Computed properties of SnGe4Te5 (R3m)

The starting structure is that of GeTe (R3m), with 1/5 of the Ge replaced by Sn in one ordered arrangement.

rev-vdW-DF2: plane-wave DFT (VASP), gave the structure

Computing times, on virtual CPUs of a shared server
Method | k-points | One run
rev-vdW-DF2 (VASP) | 7×7×7 | 3.2 min on 12 CPUs
r2SCAN+rVV10 (VASP) | 7×7×7 | 22 min on 8 CPUs
One run is the wall time to compute the 10-atom cell from scratch, at fixed geometry with those k-points, plus any analysis of its bands, orbitals and charges, which differs between methods.

Property | rev-vdW-DF2
Formation energy (eV/atom) | −0.142

The polar vibrations of monochalcogenides of Ge, Sn or Pb are sensitive to the pseudopotential, the basis and, with a narrow gap or none, the k-mesh. Under one functional, two programs can differ on them by tens of cm⁻¹, and even on whether the cell is stable, so a difference between methods needn't come from the functional. At 0 K, local-orbital LDA in the program CP2K finds no imaginary vibration at the zone centre.

The crystal is trigonal, R3m (No. 160, hexagonal axes), with a = 4.263 Å, c = 54.334 Å. Its sites are Ge 3a (0, 0, 0.9968), 3a (0, 0, 0.5986), 3a (0, 0, 0.2004), 3a (0, 0, 0.8022); Sn 3a (0, 0, 0.3994); Te 3a (0, 0, 0.9048), 3a (0, 0, 0.5065), 3a (0, 0, 0.1084), 3a (0, 0, 0.7009), 3a (0, 0, 0.3030). Sn has 6 Te at 3.01 to 3.37 Å; Ge has 6 Te at 2.87 to 3.20 Å.